Relaxed structures: TiW2NbC4

In TiW2NbC4 at 5 GPa, every Ti atom was replaced by V, Zr or Mo. Each began in the structure of TiW2NbC4, and the atoms and the lattice relaxed at 5 GPa within its symmetry.

VW2NbC4 (Pmm2), at 5 GPa, relaxed in r2SCAN (VASP):
{"group": "Pmm2", "cell": {"a": 2.915, "b": 5.593, "c": 5.061}, "sites": [["C", "2g", 0, 0.2625, 0.6689], ["C", "2h", 0.5, 0.253, 0.1635], ["Nb", "1c", 0.5, 0, 0.5003], ["V", "1d", 0.5, 0.5, 0.5066], ["W", "1a", 0, 0, 0.9981], ["W", "1b", 0, 0.5, 0.9968]]}

VW2NbC4 (Pmm2), at 5 GPa, relaxed in PBEsol (VASP):
{"group": "Pmm2", "cell": {"a": 2.894, "b": 5.576, "c": 5.021}, "sites": [["C", "2g", 0, 0.2625, 0.6684], ["C", "2h", 0.5, 0.2528, 0.1644], ["Nb", "1c", 0.5, 0, 0.501], ["V", "1d", 0.5, 0.5, 0.504], ["W", "1a", 0, 0, 0.9982], ["W", "1b", 0, 0.5, 0.9979]]}

ZrW2NbC4 (Pmm2), at 5 GPa, relaxed in r2SCAN (VASP):
{"group": "Pmm2", "cell": {"a": 3.003, "b": 5.711, "c": 5.246}, "sites": [["C", "2g", 0, 0.2351, 0.6842], ["C", "2h", 0.5, 0.2531, 0.1491], ["Nb", "1c", 0.5, 0, 0.4945], ["W", "1a", 0, 0, 0.9955], ["W", "1b", 0, 0.5, 0.9964], ["Zr", "1d", 0.5, 0.5, 0.5136]]}

ZrW2NbC4 (Pmm2), at 5 GPa, relaxed in PBEsol (VASP):
{"group": "Pmm2", "cell": {"a": 2.979, "b": 5.692, "c": 5.204}, "sites": [["C", "2g", 0, 0.2358, 0.6846], ["C", "2h", 0.5, 0.2521, 0.1487], ["Nb", "1c", 0.5, 0, 0.4968], ["W", "1a", 0, 0, 0.9968], ["W", "1b", 0, 0.5, 0.997], ["Zr", "1d", 0.5, 0.5, 0.5094]]}

MoW2NbC4 (Pmm2), at 5 GPa, relaxed in r2SCAN (VASP):
{"group": "Pmm2", "cell": {"a": 2.924, "b": 5.673, "c": 5.092}, "sites": [["C", "2g", 0, 0.2593, 0.6721], ["C", "2h", 0.5, 0.2519, 0.1614], ["Mo", "1d", 0.5, 0.5, 0.5028], ["Nb", "1c", 0.5, 0, 0.4992], ["W", "1a", 0, 0, 0.9998], ["W", "1b", 0, 0.5, 0.9978]]}

MoW2NbC4 (Pmm2), at 5 GPa, relaxed in PBEsol (VASP):
{"group": "Pmm2", "cell": {"a": 2.905, "b": 5.651, "c": 5.057}, "sites": [["C", "2g", 0, 0.259, 0.6715], ["C", "2h", 0.5, 0.2519, 0.162], ["Mo", "1d", 0.5, 0.5, 0.5024], ["Nb", "1c", 0.5, 0, 0.4994], ["W", "1a", 0, 0, 0.9997], ["W", "1b", 0, 0.5, 0.9982]]}
